Relaxed structures: Cu2O

Biaxial strain was applied to Cu2O in the (110) plane. Positive strain is tensile. The atoms and the rest of the lattice relaxed, so that the only stress is the imposed one.

Cu2O (Pn-3m), relaxed in PBEsol+D3(BJ) (GPAW):
{"group": "Pn-3m", "origin": 2, "cell": {"a": 4.212}, "sites": [["Cu", "4c", 0, 0, 0.5], ["O", "2a", 0.25, 0.25, 0.25]]}

Cu2O (Pn-3m), -1.2% biaxial strain in the (110) plane, relaxed in PBEsol (VASP):
{"group": "Cmme", "cell": {"a": 5.913, "b": 6.117, "c": 4.181}, "sites": [["Cu", "4d", 0, 0, 0.5], ["Cu", "4e", 0.25, 0.25, 0], ["O", "4g", 0, 0.25, 0.7417]]}

Cu2O (Pn-3m), -1.2% biaxial strain in the (110) plane, relaxed in r2SCAN (VASP):
{"group": "Cmme", "cell": {"a": 5.948, "b": 6.148, "c": 4.206}, "sites": [["Cu", "4d", 0, 0, 0.5], ["Cu", "4e", 0.25, 0.25, 0], ["O", "4g", 0, 0.25, 0.742]]}

Cu2O (Pn-3m), +1.2% biaxial strain in the (110) plane, relaxed in PBEsol (VASP):
{"group": "Cmme", "cell": {"a": 5.852, "b": 6.057, "c": 4.283}, "sites": [["Cu", "4d", 0, 0, 0.5], ["Cu", "4e", 0.25, 0.25, 0], ["O", "4g", 0, 0.25, 0.7421]]}

Cu2O (Pn-3m), +1.2% biaxial strain in the (110) plane, relaxed in r2SCAN (VASP):
{"group": "Cmme", "cell": {"a": 5.893, "b": 6.092, "c": 4.308}, "sites": [["Cu", "4d", 0, 0, 0.5], ["Cu", "4e", 0.25, 0.25, 0], ["O", "4g", 0, 0.25, 0.7425]]}

Cu2O (Pn-3m), +2.4% biaxial strain in the (110) plane, relaxed in PBEsol (VASP):
{"group": "Cmme", "cell": {"a": 5.718, "b": 6.129, "c": 4.334}, "sites": [["Cu", "4d", 0, 0, 0.5], ["Cu", "4e", 0.25, 0.25, 0], ["O", "4g", 0, 0.25, 0.7347]]}

Cu2O (Pn-3m), +2.4% biaxial strain in the (110) plane, relaxed in PBEsol+D3(BJ) (GPAW):
{"group": "Cmme", "cell": {"a": 5.669, "b": 6.099, "c": 4.313}, "sites": [["Cu", "4d", 0, 0, 0.5], ["Cu", "4e", 0.25, 0.25, 0], ["O", "4g", 0, 0.25, 0.7332]]}

Cu2O (Pn-3m), +2.4% biaxial strain in the (110) plane, relaxed in r2SCAN (VASP):
{"group": "Cmme", "cell": {"a": 5.762, "b": 6.165, "c": 4.359}, "sites": [["Cu", "4d", 0, 0, 0.5], ["Cu", "4e", 0.25, 0.25, 0], ["O", "4g", 0, 0.25, 0.7353]]}

Cu2O (Pn-3m), +2.4% biaxial strain in the (110) plane, relaxed in PBE (CP2K):
{"group": "Cmme", "cell": {"a": 5.853, "b": 6.253, "c": 4.422}, "sites": [["Cu", "4d", 0, 0, 0.5], ["Cu", "4e", 0.25, 0.25, 0], ["O", "4g", 0, 0.25, 0.7362]]}

Cu2O (Pn-3m), +2.4% biaxial strain in the (110) plane, other dimensions held, relaxed in PBEsol (VASP):
{"group": "Cmme", "cell": {"a": 5.985, "b": 6.129, "c": 4.334}, "sites": [["Cu", "4d", 0, 0, 0.5], ["Cu", "4e", 0.25, 0.25, 0], ["O", "4g", 0, 0.25, 0.7449]]}

Cu2O (Pn-3m), +2.4% biaxial strain in the (110) plane, other dimensions held, relaxed in r2SCAN (VASP):
{"group": "Cmme", "cell": {"a": 6.02, "b": 6.165, "c": 4.359}, "sites": [["Cu", "4d", 0, 0, 0.5], ["Cu", "4e", 0.25, 0.25, 0], ["O", "4g", 0, 0.25, 0.745]]}
